Relaxed structures: NaZnAsO4

In NaZnAsO4, every Zn atom was replaced by Mn or Cd. Each began in the structure of NaZnAsO4, and the atoms and the lattice relaxed within its symmetry.

NaZnAsO4 (I-4), relaxed in PBEsol (VASP):
{"group": "I-4", "cell": {"a": 5.102, "c": 7.775}, "sites": [["As", "2b", 0, 0, 0.5], ["Na", "2a", 0, 0, 0], ["O", "8g", 0.171, 0.2234, 0.6209], ["Zn", "2d", 0, 0.5, 0.75]]}

NaZnAsO4 (I-4), relaxed in HSEsol (VASP):
{"group": "I-4", "cell": {"a": 5.022, "c": 7.992}, "sites": [["As", "2b", 0, 0, 0.5], ["Na", "2a", 0, 0, 0], ["O", "8g", 0.1653, 0.2264, 0.6164], ["Zn", "2d", 0, 0.5, 0.75]]}

NaZnAsO4 (I-4), relaxed in HSE06 (VASP):
{"group": "I-4", "cell": {"a": 5.045, "c": 8.218}, "sites": [["As", "2b", 0, 0, 0.5], ["Na", "2a", 0, 0, 0], ["O", "8g", 0.162, 0.2279, 0.6141], ["Zn", "2d", 0, 0.5, 0.75]]}

NaMnAsO4 (I-4), spin-polarized, relaxed in r2SCAN (GPAW):
{"group": "I-4", "cell": {"a": 4.987, "c": 8.842}, "sites": [["As", "2b", 0, 0, 0.5], ["Mn", "2d", 0, 0.5, 0.75], ["Na", "2a", 0, 0, 0], ["O", "8g", 0.1676, 0.2273, 0.6089]]}

NaMnAsO4 (I-4), spin-polarized, relaxed in HSEsol (VASP):
{"group": "I-4", "cell": {"a": 4.944, "c": 8.903}, "sites": [["As", "2b", 0, 0, 0.5], ["Mn", "2d", 0, 0.5, 0.75], ["Na", "2a", 0, 0, 0], ["O", "8g", 0.1621, 0.2302, 0.6072]]}

NaMnAsO4 (I-4), spin-polarized, relaxed in HSE06 (VASP):
{"group": "I-4", "cell": {"a": 4.981, "c": 9.011}, "sites": [["As", "2b", 0, 0, 0.5], ["Mn", "2d", 0, 0.5, 0.75], ["Na", "2a", 0, 0, 0], ["O", "8g", 0.1602, 0.23, 0.6064]]}

NaCdAsO4 (I-4), relaxed in PBEsol (VASP):
{"group": "I-4", "cell": {"a": 4.971, "c": 9.409}, "sites": [["As", "2b", 0, 0, 0.5], ["Cd", "2d", 0, 0.5, 0.75], ["Na", "2a", 0, 0, 0], ["O", "8g", 0.183, 0.2187, 0.6028]]}

NaCdAsO4 (I-4), relaxed in r2SCAN (GPAW):
{"group": "I-4", "cell": {"a": 4.95, "c": 9.447}, "sites": [["As", "2b", 0, 0, 0.5], ["Cd", "2d", 0, 0.5, 0.75], ["Na", "2a", 0, 0, 0], ["O", "8g", 0.1818, 0.2182, 0.6023]]}

NaCdAsO4 (I-4), relaxed in HSEsol (VASP):
{"group": "I-4", "cell": {"a": 4.916, "c": 9.502}, "sites": [["As", "2b", 0, 0, 0.5], ["Cd", "2d", 0, 0.5, 0.75], ["Na", "2a", 0, 0, 0], ["O", "8g", 0.1763, 0.2214, 0.6007]]}

NaCdAsO4 (I-4), relaxed in HSE06 (VASP):
{"group": "I-4", "cell": {"a": 4.956, "c": 9.621}, "sites": [["As", "2b", 0, 0, 0.5], ["Cd", "2d", 0, 0.5, 0.75], ["Na", "2a", 0, 0, 0], ["O", "8g", 0.1741, 0.2215, 0.5999]]}

NaCdAsO4 (I-4), held on the lattice of NaZnAsO4, relaxed in PBEsol (VASP):
{"group": "I-4", "cell": {"a": 5.102, "c": 7.774}, "sites": [["As", "2b", 0, 0, 0.5], ["Cd", "2d", 0, 0.5, 0.75], ["Na", "2a", 0, 0, 0], ["O", "8g", 0.1921, 0.7926, 0.3809]]}

NaCdAsO4 (I-4), held on the lattice of NaZnAsO4, relaxed in r2SCAN (GPAW):
{"group": "I-4", "cell": {"a": 5.121, "c": 7.603}, "sites": [["As", "2b", 0, 0, 0.5], ["Cd", "2d", 0, 0.5, 0.75], ["Na", "2a", 0, 0, 0], ["O", "8g", 0.1893, 0.7936, 0.379]]}

NaCdAsO4 (I-4), held on the lattice of NaZnAsO4, relaxed in HSEsol (VASP):
{"group": "I-4", "cell": {"a": 5.022, "c": 7.993}, "sites": [["As", "2b", 0, 0, 0.5], ["Cd", "2d", 0, 0.5, 0.75], ["Na", "2a", 0, 0, 0], ["O", "8g", 0.1963, 0.7976, 0.3856]]}

NaCdAsO4 (I-4), held on the lattice of NaZnAsO4, relaxed in HSE06 (VASP):
{"group": "I-4", "cell": {"a": 5.044, "c": 8.22}, "sites": [["As", "2b", 0, 0, 0.5], ["Cd", "2d", 0, 0.5, 0.75], ["Na", "2a", 0, 0, 0], ["O", "8g", 0.1985, 0.8007, 0.388]]}
